Relaxed structures: MgSnN2

In MgSnN2, one Sn atom in 8 was replaced by Ga or Nb. All runs used one cell of 32 atoms, in which the atoms and the lattice relaxed.

MgSnN2 (I-42d), relaxed in r2SCAN (VASP):
{"group": "I-42d", "cell": {"a": 4.828, "c": 9.566}, "sites": [["Mg", "4a", 0, 0, 0], ["N", "8d", 0.2469, 0.25, 0.625], ["Sn", "4b", 0, 0, 0.5]]}

Ga substituting for Sn in MgSnN2 (I-42d), 1 in 8, spin-polarized, relaxed in r2SCAN (VASP):
{"group": "I-4", "cell": {"a": 6.782, "c": 19.114}, "sites": [["Ga", "2d", 0, 0.5, 0.75], ["Mg", "4e", 0, 0, 0.2502], ["Mg", "4f", 0, 0.5, 0.0016], ["Mg", "8g", 0.2481, 0.2513, 0.8733], ["N", "8g", 0.0001, 0.2618, 0.8093], ["N", "8g", 0.0002, 0.2499, 0.5622], ["N", "8g", 0.0024, 0.7489, 0.3125], ["N", "8g", 0.0029, 0.2469, 0.0639], ["Sn", "2a", 0, 0, 0], ["Sn", "2b", 0, 0, 0.5], ["Sn", "2c", 0, 0.5, 0.25], ["Sn", "8g", 0.2443, 0.7461, 0.8731]]}

Ga substituting for Sn in MgSnN2 (I-42d), 1 in 8, spin-polarized, relaxed in PBEsol (VASP):
{"group": "I-4", "cell": {"a": 6.789, "c": 19.077}, "sites": [["Ga", "2d", 0, 0.5, 0.75], ["Mg", "4e", 0, 0, 0.2499], ["Mg", "4f", 0, 0.5, 0.0018], ["Mg", "8g", 0.2477, 0.2515, 0.8732], ["N", "8g", 0.0002, 0.7376, 0.8091], ["N", "8g", 0.0005, 0.2498, 0.5622], ["N", "8g", 0.0025, 0.7488, 0.3125], ["N", "8g", 0.003, 0.2465, 0.064], ["Sn", "2a", 0, 0, 0], ["Sn", "2b", 0, 0, 0.5], ["Sn", "2c", 0, 0.5, 0.25], ["Sn", "8g", 0.2439, 0.7461, 0.873]]}

Nb substituting for Sn in MgSnN2 (I-42d), 1 in 8, relaxed in r2SCAN (VASP):
{"group": "I-4", "cell": {"a": 6.837, "c": 19.162}, "sites": [["Mg", "4e", 0, 0, 0.2507], ["Mg", "4f", 0, 0.5, 0.001], ["Mg", "8g", 0.2486, 0.7504, 0.6254], ["N", "8g", 0.0002, 0.7496, 0.5624], ["N", "8g", 0.0002, 0.247, 0.064], ["N", "8g", 0.0009, 0.7496, 0.3119], ["N", "8g", 0.0033, 0.735, 0.8088], ["Nb", "2d", 0, 0.5, 0.75], ["Sn", "2a", 0, 0, 0], ["Sn", "2b", 0, 0, 0.5], ["Sn", "2c", 0, 0.5, 0.25], ["Sn", "8g", 0.2473, 0.7519, 0.3755]]}

Nb substituting for Sn in MgSnN2 (I-42d), 1 in 8, relaxed in PBEsol (VASP):
{"group": "I-4", "cell": {"a": 6.842, "c": 19.118}, "sites": [["Mg", "4e", 0, 0, 0.2505], ["Mg", "4f", 0, 0.5, 0.0012], ["Mg", "8g", 0.2484, 0.75, 0.6256], ["N", "8g", 0, 0.7497, 0.5623], ["N", "8g", 0.0004, 0.2467, 0.0641], ["N", "8g", 0.001, 0.7496, 0.3119], ["N", "8g", 0.004, 0.7341, 0.8086], ["Nb", "2d", 0, 0.5, 0.75], ["Sn", "2a", 0, 0, 0], ["Sn", "2b", 0, 0, 0.5], ["Sn", "2c", 0, 0.5, 0.25], ["Sn", "8g", 0.2472, 0.7521, 0.3754]]}
